Relaxed structures: Ag2GaAlS4

The Al and Ag atoms of Ag2GaAlS4 were arranged in different patterns on the sites that they share. All patterns used one cell of 16 atoms with 6 of these sites, and the atoms and the lattice relaxed.

Ag2GaAlS4 (C2), relaxed in PBEsol:
{"group": "C2", "cell": {"a": 7.978, "b": 10.464, "c": 5.641, "beta": 135.0}, "sites": [["Ag", "2a", 0, 0.4999, 0], ["Ag", "2b", 0, 0.75, 0.5], ["Al", "2b", 0, 0.25, 0.5], ["Ga", "2a", 0, 0, 0], ["S", "4c", 0.2155, 0.126, 0.4668], ["S", "4c", 0.2488, 0.374, 0.9643]]}

Ag2GaAlS4 (Fmm2), relaxed in PBEsol:
{"group": "Fmm2", "cell": {"a": 7.472, "b": 7.474, "c": 11.912}, "sites": [["Ag", "8b", 0.25, 0.25, 0.25], ["Al", "4a", 0, 0, 0.5], ["Ga", "4a", 0, 0, 0], ["S", "8c", 0, 0.2482, 0.3891], ["S", "8d", 0.2481, 0, 0.6109]]}
